Relaxed structures: IrCo4Ni2

Shear strain was applied to IrCo4Ni2 between [100] and [010]. The strain is the decrease of the right angle between them, in hundredths of a radian. Indices refer to the conventional cell of the ordered crystal (Cm). Only the atoms relaxed in the strained cells.

IrCo4Ni2 (Cm), +1.8% shear strain between [100] and [010], spin-polarized, relaxed in LDA (VASP):
7
Lattice="-4.1014 -1.2902 0 -4.0788 1.2166 0 0.6632 0.006 -7.2767" pbc="T T T"
Ni -5.266 -0.05 -6.25
Co -3.023 -0.025 -5.273
Ni -0.771 -0.015 -4.216
Ir -6.733 -0.061 -3.102
Co -4.502 -0.033 -2.019
Co -2.251 -0.021 -0.962
Co -0.005 0.002 -0.008

IrCo4Ni2 (Cm), +3.6% shear strain between [100] and [010], spin-polarized, relaxed in LDA (VASP):
7
Lattice="-4.1127 -1.327 0 -4.0675 1.1797 0 0.6632 0.0119 -7.2767" pbc="T T T"
Ni -5.266 -0.1 -6.25
Co -3.023 -0.05 -5.273
Ni -0.771 -0.03 -4.216
Ir -6.733 -0.123 -3.102
Co -4.502 -0.066 -2.019
Co -2.251 -0.042 -0.962
Co -4.117 -1.323 -0.008

IrCo4Ni2 (Cm), +5.4% shear strain between [100] and [010], spin-polarized, relaxed in LDA (VASP):
7
Lattice="-4.1239 -1.3638 0 -4.0563 1.1429 0 0.6632 0.0179 -7.2767" pbc="T T T"
Ni -5.266 -0.151 -6.249
Co -3.022 -0.075 -5.274
Ni -0.772 -0.045 -4.215
Ir -6.734 -0.184 -3.102
Co -4.502 -0.098 -2.019
Co -2.252 -0.063 -0.96
Co -4.128 -1.358 -0.01
